Crystal record: YCdGe (P63/mmc)

YCdGe was modelled from YAuGe (P63mc) by replacing Au by Cd.

Method
The geometry is from r2SCAN (our DFT code, 500 eV cutoff) under symmetry constraints. Values from PBEsol (our DFT code), the machine-learned potential PET-OMat-S and PBE (VASP) follow a separate relaxation.

Computing times, on virtual CPUs of a shared Intel Xeon (Granite Rapids) server
Method | k-points | One run
r2SCAN (our DFT code) | 10×10×5 | 58 s on 1 CPU
r2SCAN (VASP) | 10×10×5 | not given
PBEsol (our DFT code) | 10×10×5 | 44 s on 1 CPU
PBE (VASP) | 10×10×5 | not given
r2SCAN+D3(BJ)-ATM+SOC (our DFT code) | 10×10×5 | 1.7 min on 4 CPUs
PET-OMat-S | n/a | under 1 s on 1 CPU
One run is the wall time to compute the 6-atom cell from scratch, at fixed geometry with those k-points, plus any analysis of its bands, orbitals and charges, which differs between methods.

A machine-learned potential finds that this structure, once disturbed, distorts and gains at least 83 meV per atom. The density of states is a broadened average over interpolated bands, and can be 20% or more from the value at the Fermi level itself.

Structure
{"space_group": "P63/mmc (No. 194)", "abc_angstrom": [4.558, 4.558, 7.395], "angles": [90, 90, 120], "sites": [["Ge", "2d", 0.6667, 0.3333, 0.25], ["Y", "2a", 0, 0, 0], ["Cd", "2c", 0.3333, 0.6667, 0.25]]}

Stability
At 0 K, PBEsol finds no imaginary vibration at the zone centre, though PET-OMat-S finds a vibration that is very soft or unstable.

Properties
Property | r2SCAN | PBEsol | PET-OMat-S | PBE
Formation energy (eV/atom) | −0.523 | −0.525 | −0.464 | −0.457
Volume per atom (Å³) | 22.17 | 21.41 | 22.49 | 22.56
Bulk modulus (GPa) | n/a | 76 | 65 | n/a
Density of states at E_F (states/eV per atom) | 0.46 | 0.47 | n/a | 0.50
Highest phonon at Γ (cm⁻¹) | n/a | 210 | 186 | n/a

It has no band gap in r2SCAN.